Crystal record: TaSn3Se8 (P2/m)

The starting structure is that of SnSe2 (P-3m1), with 1/4 of the Sn replaced by Ta in one ordered arrangement.

Structure relaxed by PBE+D3(BJ) in the program VASP. Also run on that structure: r2SCAN+rVV10 (VASP).

Computing times, on virtual CPUs of a shared server
Method | k-points | One run
PBE+D3(BJ) (VASP) | 5×8×2 | 5.2 min on 1 CPU
r2SCAN+rVV10 (VASP) | 5×8×2 | 7.9 min on 4 CPUs
One run is the wall time to compute the 12-atom cell from scratch, at fixed geometry with those k-points, plus any analysis of its bands, orbitals and charges, which differs between methods.

The density of states is a broadened average over interpolated bands, and can be 20% or more from the value at the Fermi level itself.

The crystal is monoclinic (P2/m). Its primitive cell in extended XYZ format, in Å:
12
Lattice="5.9885 0 -0.0301 0 3.7207 0 -0.0659 0 13.4905" pbc="T T T"
Se 1.471 1.86 12.456
Se 4.4 0 11.376
Se 1.581 0 8.98
Se 4.345 1.86 7.844
Se 1.578 1.86 5.616
Se 4.342 0 4.48
Se 1.523 0 2.084
Se 4.452 1.86 1.005
Sn -0.032 1.86 10.096
Sn -0.033 0 6.745
Sn 5.954 1.86 3.364
Ta 0 0 0

Property | PBE+D3(BJ) | r2SCAN+rVV10
Formation energy (eV/atom) | −0.441 | n/a
Volume per atom (Å³) | 25.05 | n/a
Density of states within 0.4 eV of E_F (states/eV per atom) | 0.24 | 0.19

It has no band gap in PBE+D3(BJ), and the states at the Fermi level are mainly Ta d and Se p.